Orthorhombic Sn2PbCdS4 from first principles

This crystal was built from Pb3CdTe4 (Cmmm; itself made from PbTe by substitution) by replacing 66.7% of the Pb by Sn in an ordered pattern, then replacing Te by S.

VASP relaxed the cell in r2SCAN, with PBE PAW potentials (S, Cd, Sn_d, Pb_d), a 450 eV cutoff, Gaussian smearing of 0.02 eV. A copy was also relaxed with PBEsol (GPAW) and the machine-learned potential PET-OMat-S.

Computing times, on virtual CPUs of a shared Intel Xeon server
Method | k-points | One run
r2SCAN (VASP) | 4×4×6 | not given
PBEsol (GPAW) | 4×4×6 | 1.8 min on 2 CPUs
rSCAN (GPAW) | 4×4×6 | 4.9 min on 2 CPUs
PET-OMat-S | n/a | under 1 s on 1 CPU
One run is the wall time to compute the 8-atom cell from scratch, at fixed geometry with those k-points, plus any analysis of its bands, orbitals and charges, which differs between methods.

The formation energy's elemental references include the S8 molecule.

{"space_group": "Cmmm (No. 65)", "abc_angstrom": [8.155, 11.532, 4.066], "angles": [90, 90, 90], "sites": [["Cd", "2d", 0, 0, 0.5], ["S", "4g", 0.2326, 0, 0], ["S", "4j", 0, 0.2425, 0.5], ["Sn", "4e", 0.25, 0.25, 0], ["Pb", "2c", 0, 0.5, 0.5]]}

Cd has 6 S at 2.78 to 2.80 Å; Sn has 6 S at 2.88 to 2.89 Å; Pb has 6 S at 2.97 to 2.98 Å.

At 0 K, PBEsol finds no imaginary vibration at the zone centre, though PET-OMat-S finds it unstable, with imaginary vibration at the zone centre (down to 65i cm⁻¹).

Property | r2SCAN | PBEsol | PET-OMat-S
Formation energy (eV/atom) | −0.532 | −0.498 | −0.463
Volume per atom (Å³) | 23.90 | 23.01 | 24.44
Bulk modulus (GPa) | 63 | 65 | 57
Shear modulus (GPa) | 28 | 26 | 24
Debye temperature from elasticity (K) | 249 | 242 | 234
Highest TO phonon at Γ (cm⁻¹) | n/a | 242 | 229

It has no band gap in r2SCAN. Local-orbital vdW-DF-cx in the program SIESTA disagrees on the formation energy, giving −0.739 eV/atom.